Trigonal MgCdAlIn3S8 from first principles

This crystal was derived from MgCdIn4Se8 (F-43m; itself made from Lu2CdS4 by substitution) by replacing Se by S, then replacing 25% of the In by Al in an ordered pattern.

We optimised the atoms and lattice with plane-wave r2SCAN in VASP, keeping the symmetry. For comparison we relaxed it with PBE (VASP) and the machine-learned potential PET-OMAD-S.

Computing times, on virtual CPUs of a shared server
Method | k-points | One run
r2SCAN (VASP) | 4×4×4 | 3.5 min on 2 CPUs
PBE (VASP) | 4×4×4 | 3 min on 1 CPU
LAK (VASP) | 4×4×4 | 8.6 min on 2 CPUs
PET-OMAD-S | n/a | under 1 s on 1 CPU
One run is the wall time to compute the 14-atom cell from scratch, at fixed geometry with those k-points, plus any analysis of its bands, orbitals and charges, which differs between methods.

The formation energy's elemental references include the S8 molecule.

Property | r2SCAN | PBE | PET-OMAD-S
Band gap (eV) | 2.22 | 1.58 | n/a
Formation energy (eV/atom) | −0.999 | −0.779 | −0.829
Volume per atom (Å³) | 21.93 | 22.46 | 21.61
Bulk modulus (GPa) | n/a | n/a | 72
Harmonic-mean electron mass (m_e) | 0.452 | 0.154 | n/a

In r2SCAN the gap is direct; the valence edge is mainly S p; the conduction edge is mainly In s and S p.

At 0 K, PET-OMAD-S finds no imaginary vibration at the zone centre. Its r2SCAN energy of mixing from MgCdIn4S8 and MgCdAl4S8 in the F-43m structure is +14 meV/atom.

The crystal is trigonal, R3m (No. 160, hexagonal axes), with a = 7.593 Å, c = 18.448 Å. Its sites are Mg 3a (0, 0, 0.7501); S 9b (0.2971, 0.1486, 0.2943), 3a (0, 0, 0.6177), 9b (0.0295, 0.5148, 0.1218), 3a (0, 0, 0.1348); Cd 3a (0, 0, 0.9989); Al 3a (0, 0, 0.3756); In 9b (0.1673, 0.3346, 0.2082). Mg has 4 S at 2.44 to 2.49 Å; Al has 6 S at 2.46 to 2.48 Å; Cd has 4 S at 2.51 to 2.53 Å.